RuCu (Amm2)

This crystal was modelled from RhCu (Amm2) by replacing Rh by Ru.

Structure relaxed by r2SCAN in a DFT program. Relaxed separately: the hybrid HSE06.

Computing times, on virtual CPUs of a shared Intel Xeon server
Method | k-points | One run
r2SCAN | 9×10×10 | 2.8 min on 1 CPU
r2SCAN+rVV10 | 9×10×10 | 2.7 min on 2 CPUs
HSE06 | 7×8×8 | 1.7 min on 6 CPUs
PBEsol+DMFT (w2dynamics) | 10×10×10 | not given
One run is the wall time to compute the 6-atom cell from scratch, at fixed geometry with those k-points, plus any analysis of its bands, orbitals and charges, which differs between methods. DMFT's k-points and times are for primitive cells, which can have fewer atoms, and one run covers its bands and all the iterations of its loop.

The plasma energy is the unscreened one, from the bands' slopes on the Fermi surface, which was sampled on a fine grid of its own, and not on the k-mesh. It is not the plasmon's energy, which is shifted by transitions between bands. Among metals that have been measured, Drude fits to optical data mostly come within 10% of such values for simple and noble metals. They are up to about 40% lower for transition metals and their compounds, and lower still for strongly correlated ones. The mean over directions is a root mean square. The resistivity is only the part that phonons cause in a perfect, ordered crystal, by the Boltzmann equation with harmonic phonons and no thermal expansion. In tests, half of 74 compounds measured 1.1 to 2 times r2SCAN's value, or 1.2 to 2.1 times PBEsol's, in part from their defects. A quarter measured more, carbides often several times as much, and a few about a third less than was computed. With a mean free path under about 3 nm a real metal's resistivity begins to saturate. That is left out, and may be why PBEsol puts titanium's and vanadium's about 25% high. Vanadium's is 60% high in r2SCAN, which makes its coupling too strong. The mean over directions is the inverse of the mean conductivity, and is near a polycrystal's value. HSE06 tends to make a metal's bands too wide and its moments too large, so a GGA is often nearer to measurement.

The crystal is orthorhombic, Amm2 (No. 38), with a = 4.253 Å, b = 7.789 Å, c = 4.575 Å. Its sites are Cu 2b (1/2, 0, 0.343), 4d (0, 0.336, 0.001); Ru 2a (0, 0, 0.005), 4e (1/2, 0.333, 0.344).

At 0 K, r2SCAN finds no imaginary vibration in a supercell of 162 atoms. In r2SCAN it is unstable against its elements.

Formation energy (eV/atom): r2SCAN gives 0.255, HSE06 gives 0.327
Volume per atom (Å³): r2SCAN gives 12.63, HSE06 gives 12.64
Resistivity from phonons at 300 K (mean over directions), in μΩ cm: r2SCAN gives 47.0
Drude plasma energy (mean over directions), in eV: r2SCAN gives 3.69

It has no band gap in r2SCAN, and the states at the Fermi level are mainly Ru d. It has none in HSE06 either. Dynamical mean-field theory (PBEsol+DMFT in w2dynamics; U = 9.4 eV and J = 0.98 eV on Cu d; U = 4.7 eV and J = 0.62 eV on Ru d) describes the paramagnet at 600 K. Such results depend on U and J. The paramagnet is a Fermi liquid. It has a mass enhancement of 1.3 and no large unscreened d moment.